Relaxed structures: TaNbMo2As4

Biaxial strain was applied to TaNbMo2As4 in the (001) plane. Positive strain is tensile. Indices refer to the conventional cell of the ordered crystal (Pm). The atoms and the rest of the lattice relaxed, so that the only stress is the imposed one.

TaNbMo2As4 (Pm), relaxed in PBE (VASP):
{"group": "Pm", "cell": {"a": 6.118, "b": 3.455, "c": 6.529, "beta": 90.67}, "sites": [["As", "1a", 0.2982, 0, 0.9252], ["As", "1a", 0.8158, 0, 0.5666], ["As", "1b", 0.1837, 0.5, 0.4336], ["As", "1b", 0.7014, 0.5, 0.0749], ["Mo", "1a", 0.9959, 0, 0.1855], ["Mo", "1b", 0.005, 0.5, 0.8154], ["Nb", "1b", 0.5123, 0.5, 0.6848], ["Ta", "1a", 0.4878, 0, 0.314]]}

TaNbMo2As4 (Pm), -1.2% biaxial strain in the (001) plane, relaxed in PBE (VASP):
{"group": "Pm", "cell": {"a": 6.044, "b": 3.414, "c": 6.607, "beta": 90.72}, "sites": [["As", "1a", 0.301, 0, 0.9277], ["As", "1a", 0.8173, 0, 0.5653], ["As", "1b", 0.1821, 0.5, 0.435], ["As", "1b", 0.6987, 0.5, 0.0723], ["Mo", "1a", 0.9967, 0, 0.1861], ["Mo", "1b", 0.0043, 0.5, 0.8148], ["Nb", "1b", 0.5108, 0.5, 0.6853], ["Ta", "1a", 0.4891, 0, 0.3134]]}

TaNbMo2As4 (Pm), -2.4% biaxial strain in the (001) plane, relaxed in PBE (VASP):
{"group": "Pm", "cell": {"a": 5.971, "b": 3.372, "c": 6.686, "beta": 90.72}, "sites": [["As", "1a", 0.3035, 0, 0.9304], ["As", "1a", 0.8186, 0, 0.5641], ["As", "1b", 0.1807, 0.5, 0.4363], ["As", "1b", 0.6963, 0.5, 0.0696], ["Mo", "1a", 0.9974, 0, 0.1869], ["Mo", "1b", 0.0037, 0.5, 0.8141], ["Nb", "1b", 0.5092, 0.5, 0.686], ["Ta", "1a", 0.4906, 0, 0.3127]]}

TaNbMo2As4 (Pm), -3.6% biaxial strain in the (001) plane, relaxed in PBE (VASP):
{"group": "Pm", "cell": {"a": 5.898, "b": 3.331, "c": 6.767, "beta": 90.69}, "sites": [["As", "1a", 0.3057, 0, 0.9331], ["As", "1a", 0.8198, 0, 0.563], ["As", "1b", 0.1795, 0.5, 0.4375], ["As", "1b", 0.6942, 0.5, 0.0668], ["Mo", "1a", 0.998, 0, 0.1878], ["Mo", "1b", 0.0031, 0.5, 0.8132], ["Nb", "1b", 0.5075, 0.5, 0.6868], ["Ta", "1a", 0.4923, 0, 0.3119]]}

TaNbMo2As4 (Pm), -3.6% biaxial strain in the (001) plane, other dimensions held, relaxed in PBE (VASP):
{"group": "Pm", "cell": {"a": 5.898, "b": 3.331, "c": 6.529, "beta": 90.65}, "sites": [["As", "1a", 0.3076, 0, 0.9316], ["As", "1a", 0.8216, 0, 0.5632], ["As", "1b", 0.1777, 0.5, 0.4374], ["As", "1b", 0.6923, 0.5, 0.068], ["Mo", "1a", 0.9948, 0, 0.1859], ["Mo", "1b", 0.0061, 0.5, 0.8148], ["Nb", "1b", 0.5106, 0.5, 0.6857], ["Ta", "1a", 0.4893, 0, 0.3135]]}
